Tetragonal AsNbS4 from first principles

This crystal was derived from SbNbS4 (I-4; itself made from GeS2 by substitution) by replacing Sb by As.

VASP relaxed the cell in PBEsol, with PBE PAW potentials (S, As, Nb_sv), a 450 eV cutoff, Gaussian smearing of 0.02 eV. That geometry also served for the hybrid B3LYP (our DFT code). A copy was also relaxed with the machine-learned potential MACE-MPA-0.

Computing times, on virtual CPUs of a shared Intel Xeon (Granite Rapids) server
Method | k-points | One run
PBEsol (VASP) | 6×6×6 | not given
r2SCAN+D3(BJ) (our DFT code) | 6×6×6 | 34 s on 1 CPU
B3LYP (our DFT code) | 4×4×4 | 3.8 min on 1 CPU
MACE-MPA-0 | n/a | under 1 s on 1 CPU
One run is the wall time to compute the 6-atom cell from scratch, at fixed geometry with those k-points, plus any analysis of its bands, orbitals and charges, which differs between methods.

A machine-learned potential finds that this structure, once disturbed, distorts and gains at least 54 meV per atom. The formation energy's elemental references include the S8 molecule. In PBEsol, the valence edge lies off the points of symmetry and was only roughly located, which at times puts the hole mass 10% or more off.

Band gap (eV): PBEsol gives 0.33, B3LYP gives 0.96
Formation energy (eV/atom): PBEsol gives −0.334, MACE-MPA-0 gives −0.328
Volume per atom (Å³): PBEsol gives 25.51, MACE-MPA-0 gives 29.66
Harmonic-mean electron mass (m_e): PBEsol gives 0.774
Harmonic-mean hole mass (m_e): PBEsol gives 0.47

In PBEsol the gap is indirect; the valence edge is mainly S p; the conduction edge is mainly Nb d and As p. r2SCAN+D3(BJ) in our DFT code disagrees on the formation energy, giving −0.486 eV/atom.

At 0 K, PBEsol in our DFT code finds a vibration that is very soft or unstable.

The crystal is tetragonal (I-4). Its primitive cell in POSCAR format:
AsNbS4
1.0
-2.7063 2.7063 5.2247
2.7063 -2.7063 5.2247
2.7063 2.7063 -5.2247
S Nb As
4 1 1
Direct
0.6172 0.6107 0.4826
0.3893 0.8719 0.0065
0.1281 0.1346 0.5174
0.8654 0.3828 0.9935
0.75 0.25 0.5
0 0 0